Relaxed structures: Ti3Ir2PdGaAl2

In Ti3Ir2PdGaAl2, every Ti atom was replaced by Zr, Hf or Ta. Each began in the structure of Ti3Ir2PdGaAl2, and the atoms and the lattice relaxed within its symmetry.

Ti3Ir2PdGaAl2 (Amm2), relaxed in PBEsol (GPAW):
{"group": "Amm2", "cell": {"a": 2.988, "b": 12.474, "c": 7.244}, "sites": [["Al", "4e", 0.5, 0.1394, 0.7457], ["Ga", "2b", 0.5, 0, 0.3197], ["Ir", "4e", 0.5, 0.169, 0.1017], ["Pd", "2a", 0, 0, 0.6035], ["Ti", "2a", 0, 0, 0.9985], ["Ti", "4d", 0, 0.1943, 0.4078]]}

Ti3Ir2PdGaAl2 (Amm2), relaxed in LDA (VASP):
{"group": "Amm2", "cell": {"a": 2.972, "b": 12.364, "c": 7.189}, "sites": [["Al", "4e", 0.5, 0.139, 0.7458], ["Ga", "2b", 0.5, 0, 0.3192], ["Ir", "4e", 0.5, 0.1692, 0.1017], ["Pd", "2a", 0, 0, 0.6029], ["Ti", "2a", 0, 0, 0.9992], ["Ti", "4d", 0, 0.194, 0.4079]]}

Ti3Ir2PdGaAl2 (Amm2), relaxed in LAK (VASP):
{"group": "Amm2", "cell": {"a": 3.055, "b": 12.568, "c": 7.314}, "sites": [["Al", "4e", 0.5, 0.1394, 0.7457], ["Ga", "2b", 0.5, 0, 0.3197], ["Ir", "4e", 0.5, 0.1691, 0.1007], ["Pd", "2a", 0, 0, 0.6054], ["Ti", "2a", 0, 0, 0.9999], ["Ti", "4d", 0, 0.1955, 0.4071]]}

Zr3Ir2PdGaAl2 (Amm2), relaxed in PBEsol (GPAW):
{"group": "Amm2", "cell": {"a": 3.408, "b": 12.418, "c": 7.229}, "sites": [["Al", "4e", 0.5, 0.1311, 0.7375], ["Ga", "2b", 0.5, 0, 0.3366], ["Ir", "4e", 0.5, 0.1686, 0.1006], ["Pd", "2a", 0, 0, 0.6046], ["Zr", "2a", 0, 0, 0.0113], ["Zr", "4d", 0, 0.2009, 0.4017]]}

Zr3Ir2PdGaAl2 (Amm2), relaxed in LDA (VASP):
{"group": "Amm2", "cell": {"a": 3.404, "b": 12.322, "c": 7.176}, "sites": [["Al", "4e", 0.5, 0.1307, 0.7371], ["Ga", "2b", 0.5, 0, 0.337], ["Ir", "4e", 0.5, 0.1686, 0.1007], ["Pd", "2a", 0, 0, 0.6047], ["Zr", "2a", 0, 0, 0.0116], ["Zr", "4d", 0, 0.2005, 0.4017]]}

Hf3Ir2PdGaAl2 (Amm2), relaxed in PBEsol (GPAW):
{"group": "Amm2", "cell": {"a": 3.327, "b": 12.485, "c": 7.267}, "sites": [["Al", "4e", 0.5, 0.1326, 0.7388], ["Ga", "2b", 0.5, 0, 0.334], ["Hf", "2a", 0, 0, 0.0078], ["Hf", "4d", 0, 0.1993, 0.4034], ["Ir", "4e", 0.5, 0.1686, 0.1008], ["Pd", "2a", 0, 0, 0.6042]]}

Hf3Ir2PdGaAl2 (Amm2), relaxed in LDA (VASP):
{"group": "Amm2", "cell": {"a": 3.318, "b": 12.348, "c": 7.193}, "sites": [["Al", "4e", 0.5, 0.1321, 0.7386], ["Ga", "2b", 0.5, 0, 0.3339], ["Hf", "2a", 0, 0, 0.009], ["Hf", "4d", 0, 0.1992, 0.4032], ["Ir", "4e", 0.5, 0.1688, 0.1007], ["Pd", "2a", 0, 0, 0.604]]}

Hf3Ir2PdGaAl2 (Amm2), relaxed in LAK (VASP):
{"group": "Amm2", "cell": {"a": 3.252, "b": 12.808, "c": 7.457}, "sites": [["Al", "4e", 0.5, 0.1359, 0.7419], ["Ga", "2b", 0.5, 0, 0.3263], ["Hf", "2a", 0, 0, 0.0005], ["Hf", "4d", 0, 0.1962, 0.4073], ["Ir", "4e", 0.5, 0.1691, 0.1003], ["Pd", "2a", 0, 0, 0.6062]]}

Ta3Ir2PdGaAl2 (Amm2), relaxed in r2SCAN (VASP):
{"group": "Amm2", "cell": {"a": 2.91, "b": 12.916, "c": 7.479}, "sites": [["Al", "4e", 0.5, 0.1426, 0.7486], ["Ga", "2b", 0.5, 0, 0.3146], ["Ir", "4e", 0.5, 0.1689, 0.102], ["Pd", "2a", 0, 0, 0.6056], ["Ta", "2a", 0, 0, 0.9825], ["Ta", "4d", 0, 0.1865, 0.414]]}

Ta3Ir2PdGaAl2 (Amm2), relaxed in PBEsol (GPAW):
{"group": "Amm2", "cell": {"a": 2.895, "b": 12.878, "c": 7.452}, "sites": [["Al", "4e", 0.5, 0.1428, 0.7485], ["Ga", "2b", 0.5, 0, 0.3149], ["Ir", "4e", 0.5, 0.1686, 0.1022], ["Pd", "2a", 0, 0, 0.6051], ["Ta", "2a", 0, 0, 0.9827], ["Ta", "4d", 0, 0.1869, 0.414]]}

Ta3Ir2PdGaAl2 (Amm2), relaxed in LDA (VASP):
{"group": "Amm2", "cell": {"a": 2.88, "b": 12.789, "c": 7.409}, "sites": [["Al", "4e", 0.5, 0.1425, 0.7488], ["Ga", "2b", 0.5, 0, 0.3142], ["Ir", "4e", 0.5, 0.169, 0.1022], ["Pd", "2a", 0, 0, 0.605], ["Ta", "2a", 0, 0, 0.9828], ["Ta", "4d", 0, 0.1861, 0.4141]]}

Zr3Ir2PdGaAl2 (Amm2), held on the lattice of Ti3Ir2PdGaAl2, relaxed in r2SCAN (VASP):
{"group": "Amm2", "cell": {"a": 3.028, "b": 12.472, "c": 7.259}, "sites": [["Al", "4e", 0.5, 0.1381, 0.7437], ["Ga", "2b", 0.5, 0, 0.3241], ["Ir", "4e", 0.5, 0.1691, 0.101], ["Pd", "2a", 0, 0, 0.6061], ["Zr", "2a", 0, 0, 0.996], ["Zr", "4d", 0, 0.1925, 0.4083]]}

Zr3Ir2PdGaAl2 (Amm2), held on the lattice of Ti3Ir2PdGaAl2, relaxed in PBEsol (GPAW):
{"group": "Amm2", "cell": {"a": 2.988, "b": 12.474, "c": 7.244}, "sites": [["Al", "4e", 0.5, 0.1392, 0.7447], ["Ga", "2b", 0.5, 0, 0.3224], ["Ir", "4e", 0.5, 0.1692, 0.1013], ["Pd", "2a", 0, 0, 0.606], ["Zr", "2a", 0, 0, 0.994], ["Zr", "4d", 0, 0.1914, 0.4089]]}

Zr3Ir2PdGaAl2 (Amm2), held on the lattice of Ti3Ir2PdGaAl2, relaxed in LDA (VASP):
{"group": "Amm2", "cell": {"a": 2.972, "b": 12.364, "c": 7.189}, "sites": [["Al", "4e", 0.5, 0.1391, 0.7448], ["Ga", "2b", 0.5, 0, 0.3221], ["Ir", "4e", 0.5, 0.1694, 0.1013], ["Pd", "2a", 0, 0, 0.606], ["Zr", "2a", 0, 0, 0.9935], ["Zr", "4d", 0, 0.1908, 0.4091]]}
